Relaxed structures: Y3In2Al2GaN8

One point defect at a time was put into Y3In2Al2GaN8: N vacancy (next to 2 Al, 1 Ga and 3 Y); Y-on-In antisite (site 2 of 2); Ga interstitial. The perfect cell has 32 atoms. Its lattice was held, and the atoms relaxed.

A neutral N vacancy (next to 2 Al, 1 Ga and 3 Y) in Y3In2Al2GaN8 (Cm), 32-atom cell, relaxed in PBEsol:
31
Lattice="0 6.4283 0 0.5543 3.2142 -5.6286 -10.5433 -1.6071 0.1203" pbc="T T T"
N -6.129 4.819 -5.367
N -6.144 8.035 -5.351
Ga -2.17 4.821 -4.838
Ga -2.343 8.036 -4.472
N -9.023 3.212 -4.437
N -9 6.431 -4.418
Y -4.825 3.249 -4.233
Y -4.821 6.392 -4.234
N -1.208 3.2 -3.756
N -1.207 6.443 -3.756
Y -7.645 1.605 -3.524
Y -7.662 4.824 -3.525
N -3.467 4.821 -3.077
In 0.195 1.609 -2.771
In 0.249 4.818 -2.791
N -6.374 3.219 -2.394
N -6.372 6.424 -2.399
Al -2.309 3.367 -1.958
Al -2.307 6.276 -1.959
N -8.894 4.824 -1.46
N -8.891 1.603 -1.448
Y -5.007 1.607 -1.372
Y -4.982 4.822 -1.35
N -1.401 1.607 -1.187
N -1.23 4.821 -1.192
Al -7.69 -0.011 -0.836
Al -7.688 3.227 -0.821
N -3.67 0.033 -0.352
N -3.67 3.183 -0.354
In -0.054 3.226 -0.022
In -0.057 6.416 -0.02

A neutral Y-on-In antisite (site 2 of 2) in Y3In2Al2GaN8 (Cm), 32-atom cell, relaxed in PBEsol:
32
Lattice="0 6.4283 0 0.5543 3.2142 -5.6286 -10.5433 -1.6071 0.1203" pbc="T T T"
N -6.12 4.811 -5.314
N -6.136 8.046 -5.307
Ga -2.063 4.821 -4.901
Ga -2.178 8.034 -4.858
N -8.944 3.214 -4.474
N -8.923 6.428 -4.453
Y -4.748 3.221 -4.17
Y -4.76 6.42 -4.174
N -1.165 3.253 -3.775
N -1.165 6.392 -3.778
Y -7.636 1.615 -3.521
Y -7.641 4.813 -3.524
N -3.485 1.603 -3.071
N -3.515 4.824 -3.032
Y 0.13 1.607 -2.761
In 0.221 4.822 -2.793
N -6.371 3.209 -2.351
N -6.37 6.434 -2.354
Al -2.424 3.277 -2.071
Al -2.429 6.367 -2.074
N -8.909 1.618 -1.49
N -8.911 4.807 -1.497
Y -4.993 1.609 -1.34
Y -5.051 4.818 -1.335
N -1.359 4.822 -1.12
N -1.415 1.608 -1.017
Al -7.69 0.008 -0.774
Al -7.748 3.21 -0.767
N -3.711 -0.021 -0.29
N -3.714 3.234 -0.29
In -0.036 3.226 -0.034
In -0.033 6.416 -0.036

A neutral Ga interstitial in Y3In2Al2GaN8 (Cm), 32-atom cell, relaxed in PBEsol:
33
Lattice="0 6.4283 0 0.5543 3.2142 -5.6286 -10.5433 -1.6071 0.1203" pbc="T T T"
In 0.063 3.304 -5.56
N -5.861 4.534 -5.382
N -6.272 8.221 -5.296
Ga -2.205 4.883 -4.765
Ga -2.209 7.938 -4.809
N -8.979 3.131 -4.464
N -9.013 6.552 -4.543
Y -4.674 3.117 -4.178
Y -4.85 6.363 -4.244
N -1.078 6.431 -3.894
N -1.142 3.253 -3.735
Y -7.596 4.785 -3.622
Y -7.622 1.626 -3.358
N -3.395 1.457 -3.158
N -3.436 4.829 -3.088
In 0.216 1.642 -2.801
In 0.25 4.894 -2.808
N -6.187 3.105 -2.439
N -6.314 6.352 -2.431
Al -2.363 6.366 -2.206
Al -2.301 3.263 -2.063
N -9.044 4.961 -1.754
N -8.83 1.313 -1.451
Y -4.765 1.485 -1.388
Y -4.993 4.751 -1.384
N -1.35 1.681 -1.204
N -1.268 4.833 -1.228
Al -7.491 -0.015 -0.854
Ga -7.284 2.543 -0.885
N -3.551 -0.108 -0.299
N -3.66 3.188 -0.306
Al -8.505 4.19 -0.222
In -0.007 3.203 -0.075
